Relaxed structures: SnPt2S6

Biaxial strain was applied to SnPt2S6 in the (0001) plane. Positive strain is tensile. The atoms and the rest of the lattice relaxed, so that the only stress is the imposed one.

SnPt2S6 (P-31m), relaxed in rev-vdW-DF2 (CP2K):
{"group": "P-31m", "cell": {"a": 6.255, "c": 5.555}, "sites": [["Pt", "2c", "1/3", "2/3", 0], ["S", "6k", 0, 0.3561, 0.7616], ["Sn", "1a", 0, 0, 0]]}

SnPt2S6 (P-31m), -2% biaxial strain in the (0001) plane, relaxed in PBE+D3(BJ) (VASP):
{"group": "P-31m", "cell": {"a": 6.081, "c": 5.6}, "sites": [["Pt", "2c", "1/3", "2/3", 0], ["S", "6k", 0, 0.3536, 0.7598], ["Sn", "1a", 0, 0, 0]]}

SnPt2S6 (P-31m), -2% biaxial strain in the (0001) plane, relaxed in rev-vdW-DF2 (CP2K):
{"group": "P-31m", "cell": {"a": 6.13, "c": 5.708}, "sites": [["Pt", "2c", "1/3", "2/3", 0], ["S", "6k", 0, 0.3555, 0.7622], ["Sn", "1a", 0, 0, 0]]}

SnPt2S6 (P-31m), -1% biaxial strain in the (0001) plane, relaxed in PBE+D3(BJ) (VASP):
{"group": "P-31m", "cell": {"a": 6.143, "c": 5.526}, "sites": [["Pt", "2c", "1/3", "2/3", 0], ["S", "6k", 0, 0.3538, 0.7598], ["Sn", "1a", 0, 0, 0]]}

SnPt2S6 (P-31m), -1% biaxial strain in the (0001) plane, relaxed in rev-vdW-DF2 (CP2K):
{"group": "P-31m", "cell": {"a": 6.192, "c": 5.632}, "sites": [["Pt", "2c", "1/3", "2/3", 0], ["S", "6k", 0, 0.3558, 0.762], ["Sn", "1a", 0, 0, 0]]}

SnPt2S6 (P-31m), +1% biaxial strain in the (0001) plane, relaxed in PBE+D3(BJ) (VASP):
{"group": "P-31m", "cell": {"a": 6.267, "c": 5.372}, "sites": [["Pt", "2c", "1/3", "2/3", 0], ["S", "6k", 0, 0.3542, 0.7594], ["Sn", "1a", 0, 0, 0]]}

SnPt2S6 (P-31m), +1% biaxial strain in the (0001) plane, relaxed in rev-vdW-DF2 (CP2K):
{"group": "P-31m", "cell": {"a": 6.317, "c": 5.477}, "sites": [["Pt", "2c", "1/3", "2/3", 0], ["S", "6k", 0, 0.3564, 0.7611], ["Sn", "1a", 0, 0, 0]]}

SnPt2S6 (P-31m), +2% biaxial strain in the (0001) plane, relaxed in PBE+D3(BJ) (VASP):
{"group": "P-31m", "cell": {"a": 6.329, "c": 5.292}, "sites": [["Pt", "2c", "1/3", "2/3", 0], ["S", "6k", 0, 0.3544, 0.759], ["Sn", "1a", 0, 0, 0]]}

SnPt2S6 (P-31m), +2% biaxial strain in the (0001) plane, relaxed in rev-vdW-DF2 (CP2K):
{"group": "P-31m", "cell": {"a": 6.38, "c": 5.4}, "sites": [["Pt", "2c", "1/3", "2/3", 0], ["S", "6k", 0, 0.3567, 0.7606], ["Sn", "1a", 0, 0, 0]]}

SnPt2S6 (P-31m), +2% biaxial strain in the (0001) plane, other dimensions held, relaxed in PBE+D3(BJ) (VASP):
{"group": "P-31m", "cell": {"a": 6.329, "c": 5.449}, "sites": [["Pt", "2c", "1/3", "2/3", 0], ["S", "6k", 0, 0.3552, 0.7652], ["Sn", "1a", 0, 0, 0]]}

SnPt2S6 (P-31m), +2% biaxial strain in the (0001) plane, other dimensions held, relaxed in rev-vdW-DF2 (CP2K):
{"group": "P-31m", "cell": {"a": 6.38, "c": 5.555}, "sites": [["Pt", "2c", "1/3", "2/3", 0], ["S", "6k", 0, 0.3575, 0.7666], ["Sn", "1a", 0, 0, 0]]}
